Monoclinic Ba4Ge2Se4TeS3 from first principles

Ba4Ge2Se4TeS3 was modelled from Ba2GeSe2Te2 (P21/m) by replacing 75% of the Te by S in an ordered pattern.

The geometry is from r2SCAN (VASP, 520 eV cutoff) under symmetry constraints. Single-point runs followed with the hybrid HSE06@PBE (GPAW). Values from PBEsol (VASP) follow a separate relaxation.

Computing times, on virtual CPUs of a shared server
Method | k-points | One run
r2SCAN (VASP) | 4×4×3 | not given
r2SCAN (GPAW) | 4×4×3 | 9.6 min on 8 CPUs
PBEsol (VASP) | 4×4×3 | not given
HSE06@PBE (GPAW) | 2×2×2 | 2.5 min on 4 CPUs
One run is the wall time to compute the 14-atom cell from scratch, at fixed geometry with those k-points, plus any analysis of its bands, orbitals and charges, which differs between methods.

A machine-learned potential finds that this structure, once disturbed, distorts and gains at least 6 meV per atom. Spin-orbit coupling is left out of the properties listed below, though the crystal holds Te. The formation energy's elemental references include the S8 molecule.

data_Ba4Ge2Se4TeS3
_symmetry_space_group_name_H-M 'Pm'
_symmetry_Int_Tables_number 6
_cell_length_a 6.988
_cell_length_b 7.158
_cell_length_c 9.178
_cell_angle_alpha 90
_cell_angle_beta 108
_cell_angle_gamma 90
loop_
_atom_site_label
_atom_site_fract_x
_atom_site_fract_y
_atom_site_fract_z
Ge1 0.2109 0 0.2755
Ge2 0.7787 0.5 0.71
Se1 0.9971 0.2608 0.2206
Se2 0.0004 0.2449 0.7722
S1 0.4268 0 0.1433
Te1 0.3596 0 0.5702
S2 0.6299 0.5 0.4573
S3 0.5741 0.5 0.8537
Ba1 0.7204 0 0.9326
Ba2 0.7927 0 0.4536
Ba3 0.2131 0.5 0.5472
Ba4 0.2989 0.5 0.0711

Property | Method and value
Band gap (eV) | r2SCAN gives 1.88, HSE06@PBE gives 2.36, PBEsol gives 1.31
Formation energy (eV/atom) | r2SCAN gives −1.585, PBEsol gives −1.369
Volume per atom (Å³) | r2SCAN gives 31.19, PBEsol gives 29.59
Harmonic-mean electron mass (m_e) | r2SCAN gives 0.570

In r2SCAN the gap is direct; the valence edge is mainly Se p and Te p.

At 0 K, the machine-learned potential MACE-MPA-0 finds it unstable, with imaginary vibration at the zone centre (down to 53i cm⁻¹).